Relaxed structures: Hf4Nb2CN5

The amount of Sn in Hf4Nb2CN5 was varied, by putting it in place of one Nb atom (next to 3 C and 3 N) in cells of 36 and 24 atoms. In each cell the atoms and the lattice relaxed.

Hf4Nb2CN5 (P3m1), relaxed in r2SCAN:
{"group": "P3m1", "cell": {"a": 3.19, "c": 15.596}, "sites": [["C", "1a", 0, 0, 0.2529], ["Hf", "1a", 0, 0, 0.5028], ["Hf", "1a", 0, 0, 0.9973], ["Hf", "1b", "1/3", "2/3", 0.1719], ["Hf", "1c", "2/3", "1/3", 0.8294], ["N", "1a", 0, 0, 0.7502], ["N", "1b", "1/3", "2/3", 0.4225], ["N", "1b", "1/3", "2/3", 0.9138], ["N", "1c", "2/3", "1/3", 0.081], ["N", "1c", "2/3", "1/3", 0.5809], ["Nb", "1b", "1/3", "2/3", 0.665], ["Nb", "1c", "2/3", "1/3", 0.3325]]}

Sn substituting for Nb (next to 3 C and 3 N) in Hf4Nb2CN5 (P3m1), 16.7% Sn, relaxed in PBEsol:
{"group": "P31m", "cell": {"a": 5.521, "c": 15.476}, "sites": [["C", "3c", 0, 0.6655, 0.7474], ["Hf", "1a", 0, 0, 0.1709], ["Hf", "2b", "1/3", "2/3", 0.1709], ["Hf", "3c", 0, 0.3324, 0.8316], ["Hf", "3c", 0, 0.6652, 0.0027], ["Hf", "3c", 0, 0.6673, 0.4947], ["N", "1a", 0, 0, 0.4149], ["N", "1a", 0, 0, 0.9206], ["N", "2b", "1/3", "2/3", 0.4172], ["N", "2b", "1/3", "2/3", 0.9186], ["N", "3c", 0, 0.3259, 0.5772], ["N", "3c", 0, 0.3331, 0.0869], ["N", "3c", 0, 0.6698, 0.2509], ["Nb", "2b", "1/3", "2/3", 0.6675], ["Nb", "3c", 0, 0.3382, 0.3341], ["Sn", "1a", 0, 0, 0.6695]]}

Sn substituting for Nb (next to 3 C and 3 N) in Hf4Nb2CN5 (P3m1), 25% Sn, relaxed in PBEsol:
24
Lattice="3.1886 0 0 -1.5943 2.7614 0 0 0 32.2009" pbc="T T T"
N 1.594 0.92 0.83
Hf 0 1.841 2.174
C 0 0 3.45
Sn 1.594 0.92 4.925
N 0 1.841 7.582
Hf 0 0 8.484
N 1.594 0.92 9.976
Nb 0 1.841 11.235
N 0 0 12.464
Hf 1.594 0.92 13.684
N 0 1.841 15.025
Hf 0 0 16.32
N 1.594 0.92 17.604
Hf 0 1.841 18.984
C 0 0 20.261
Nb 1.594 0.92 21.493
N 0 1.841 22.844
Hf 0 0 24.088
N 1.594 0.92 25.322
Nb 0 1.841 26.61
N 0 0 27.889
Hf 1.594 0.92 29.115
N 0 1.841 30.419
Hf 0 0 31.733

Sn substituting for Nb (next to 3 C and 3 N) in Hf4Nb2CN5 (P3m1), 25% Sn, relaxed in r2SCAN:
24
Lattice="3.21 0 0 -1.605 2.7799 0 0 0 32.6732" pbc="T T T"
N 1.605 0.927 0.753
Hf 0 1.853 2.092
C 0 0 3.382
Sn 1.605 0.927 4.838
N 0 1.853 7.844
Hf 0 0 8.689
N 1.605 0.927 10.244
Nb 0 1.853 11.495
N 0 0 12.738
Hf 1.605 0.927 13.947
N 0 1.853 15.31
Hf 0 0 16.608
N 1.605 0.927 17.888
Hf 0 1.853 19.299
C 0 0 20.563
Nb 1.605 0.927 21.801
N 0 1.853 23.195
Hf 0 0 24.426
N 1.605 0.927 25.648
Nb 0 1.853 26.974
N 0 0 28.283
Hf 1.605 0.927 29.476
N 0 1.853 30.797
Hf 0 0 32.126
